Crystal record: CdHgMgO3 (Cc)

This crystal was modelled from Hg2ZnO3 (Cmc21) by replacing Zn by Mg, then replacing 50% of the Hg by Cd in an ordered pattern.

VASP relaxed the cell in r2SCAN, with PBE PAW potentials (O, Mg, Cd, Hg), a 520 eV cutoff, Gaussian smearing of 0.02 eV. That geometry also served for the hybrid HSE06 (VASP). A copy was also relaxed with PBEsol (VASP).

Computing times, on virtual CPUs of a shared Intel Xeon server
Method | k-points | One run
r2SCAN (VASP) | 5×5×5 | not given
r2SCAN (GPAW) | 5×5×5 | 8.6 min on 8 CPUs
PBEsol (VASP) | 5×5×5 | not given
MS0 (VASP) | 5×5×5 | not given
revTPSS (VASP) | 5×5×5 | not given
HSE12 (VASP) | 3×3×3 | not given
HSE06 (VASP) | 3×3×3 | not given
One run is the wall time to compute the 12-atom cell from scratch, at fixed geometry with those k-points, plus any analysis of its bands, orbitals and charges, which differs between methods.

Spin-orbit coupling is left out of the properties listed below, though the crystal holds Hg.

The crystal is monoclinic (Cc). Its primitive cell in extended XYZ format, in Å:
12
Lattice="5.3215 -3.0707 0.0011 5.3215 3.0707 0.0011 0.0011 0 5.5431" pbc="T T T"
O 5.378 -0.791 0.749
O 5.378 0.791 3.52
O 6.901 -2.006 3.282
O 3.683 1.926 0.452
O 3.684 -1.926 3.224
O 6.901 2.006 0.51
Mg 5.327 -0.989 2.703
Mg 5.328 0.989 5.474
Cd 7.044 -2.007 5.515
Cd 7.044 2.007 2.744
Hg 3.598 1.996 2.805
Hg 3.598 -1.996 0.034

At 0 K, the machine-learned potential MACE-MPA-0 finds no imaginary vibration at the zone centre.

Property | Method and value
Band gap (eV) | r2SCAN gives 0.59, HSE06 gives 1.53, PBEsol gives 0.21
Formation energy (eV/atom) | r2SCAN gives −1.451, PBEsol gives −1.325
Volume per atom (Å³) | r2SCAN gives 15.10, PBEsol gives 15.02
Harmonic-mean electron mass (m_e) | r2SCAN gives 0.171

In r2SCAN the gap is direct; the valence edge is mainly O p; the conduction edge is mainly O p, Hg s and O s. The hybrid HSE12 in the program VASP disagrees on the band gap, giving 1.92 eV.